Relaxed structures: In4GaSb5

A uniaxial stress strained In4GaSb5 along [001]. Positive strain is tensile. The atoms and the rest of the lattice relaxed, so that the only stress is the imposed one.

In4GaSb5 (Imm2), relaxed in PBE (VASP):
{"group": "Imm2", "cell": {"a": 4.636, "b": 23.167, "c": 6.545}, "sites": [["Ga", "2a", 0, 0, 0.9974], ["In", "4d", 0, 0.1975, 0.0019], ["In", "4d", 0, 0.4032, 0.999], ["Sb", "2b", 0, 0.5, 0.7246], ["Sb", "4d", 0, 0.0947, 0.7564], ["Sb", "4d", 0, 0.3001, 0.7567]]}

In4GaSb5 (Imm2), -2.4% uniaxial strain along [001], relaxed in r2SCAN (VASP):
{"group": "Imm2", "cell": {"a": 4.618, "b": 23.082, "c": 6.313}, "sites": [["Ga", "2a", 0, 0, 0.0022], ["In", "4d", 0, 0.1973, 0.9982], ["In", "4d", 0, 0.4031, 0.0012], ["Sb", "2b", 0, 0.5, 0.2764], ["Sb", "4d", 0, 0.0945, 0.2435], ["Sb", "4d", 0, 0.3, 0.2428]]}

In4GaSb5 (Imm2), -2.4% uniaxial strain along [001], relaxed in PBE (VASP):
{"group": "Imm2", "cell": {"a": 4.676, "b": 23.354, "c": 6.388}, "sites": [["Ga", "2a", 0, 0, 0.9976], ["In", "4d", 0, 0.1974, 0.0021], ["In", "4d", 0, 0.4031, 0.999], ["Sb", "2b", 0, 0.5, 0.724], ["Sb", "4d", 0, 0.0947, 0.7562], ["Sb", "4d", 0, 0.3, 0.757]]}

In4GaSb5 (Imm2), -1.2% uniaxial strain along [001], relaxed in r2SCAN (VASP):
{"group": "Imm2", "cell": {"a": 4.598, "b": 22.983, "c": 6.391}, "sites": [["Ga", "2a", 0, 0, 0.9978], ["In", "4d", 0, 0.1974, 0.0017], ["In", "4d", 0, 0.4032, 0.9989], ["Sb", "2b", 0, 0.5, 0.7239], ["Sb", "4d", 0, 0.0945, 0.7565], ["Sb", "4d", 0, 0.3, 0.757]]}

In4GaSb5 (Imm2), -1.2% uniaxial strain along [001], relaxed in PBE (VASP):
{"group": "Imm2", "cell": {"a": 4.656, "b": 23.258, "c": 6.467}, "sites": [["Ga", "2a", 0, 0, 0.9975], ["In", "4d", 0, 0.1975, 0.002], ["In", "4d", 0, 0.4031, 0.999], ["Sb", "2b", 0, 0.5, 0.7243], ["Sb", "4d", 0, 0.0947, 0.7563], ["Sb", "4d", 0, 0.3001, 0.7568]]}

In4GaSb5 (Imm2), +1.2% uniaxial strain along [001], relaxed in r2SCAN (VASP):
{"group": "Imm2", "cell": {"a": 4.559, "b": 22.809, "c": 6.546}, "sites": [["Ga", "2a", 0, 0, 0.0026], ["In", "4d", 0, 0.1975, 0.9983], ["In", "4d", 0, 0.4032, 0.0011], ["Sb", "2b", 0, 0.5, 0.2757], ["Sb", "4d", 0, 0.0946, 0.2433], ["Sb", "4d", 0, 0.3001, 0.2431]]}

In4GaSb5 (Imm2), +1.2% uniaxial strain along [001], relaxed in PBE (VASP):
{"group": "Imm2", "cell": {"a": 4.617, "b": 23.077, "c": 6.624}, "sites": [["Ga", "2a", 0, 0, 0.0026], ["In", "4d", 0, 0.1976, 0.9981], ["In", "4d", 0, 0.4032, 0.001], ["Sb", "2b", 0, 0.5, 0.2752], ["Sb", "4d", 0, 0.0947, 0.2436], ["Sb", "4d", 0, 0.3001, 0.2435]]}

In4GaSb5 (Imm2), +2.4% uniaxial strain along [001], relaxed in r2SCAN (VASP):
{"group": "Imm2", "cell": {"a": 4.542, "b": 22.721, "c": 6.624}, "sites": [["Ga", "2a", 0, 0, 0.0029], ["In", "4d", 0, 0.1975, 0.9982], ["In", "4d", 0, 0.4033, 0.0011], ["Sb", "2b", 0, 0.5, 0.2756], ["Sb", "4d", 0, 0.0946, 0.2433], ["Sb", "4d", 0, 0.3001, 0.2432]]}

In4GaSb5 (Imm2), +2.4% uniaxial strain along [001], relaxed in PBE (VASP):
{"group": "Imm2", "cell": {"a": 4.6, "b": 22.99, "c": 6.703}, "sites": [["Ga", "2a", 0, 0, 0.0026], ["In", "4d", 0, 0.1976, 0.9982], ["In", "4d", 0, 0.4032, 0.0009], ["Sb", "2b", 0, 0.5, 0.2749], ["Sb", "4d", 0, 0.0947, 0.2435], ["Sb", "4d", 0, 0.3001, 0.2436]]}

In4GaSb5 (Imm2), +2.4% uniaxial strain along [001], other dimensions held, relaxed in r2SCAN (VASP):
{"group": "Imm2", "cell": {"a": 4.578, "b": 22.893, "c": 6.624}, "sites": [["Ga", "2a", 0, 0, 0.0032], ["In", "4d", 0, 0.1976, 0.9981], ["In", "4d", 0, 0.4032, 0.001], ["Sb", "2b", 0, 0.5, 0.2755], ["Sb", "4d", 0, 0.0947, 0.2433], ["Sb", "4d", 0, 0.3001, 0.2433]]}

In4GaSb5 (Imm2), +2.4% uniaxial strain along [001], other dimensions held, relaxed in PBE (VASP):
{"group": "Imm2", "cell": {"a": 4.636, "b": 23.167, "c": 6.703}, "sites": [["Ga", "2a", 0, 0, 0.0028], ["In", "4d", 0, 0.1977, 0.9981], ["In", "4d", 0, 0.4031, 0.0009], ["Sb", "2b", 0, 0.5, 0.2747], ["Sb", "4d", 0, 0.0948, 0.2436], ["Sb", "4d", 0, 0.3001, 0.2437]]}
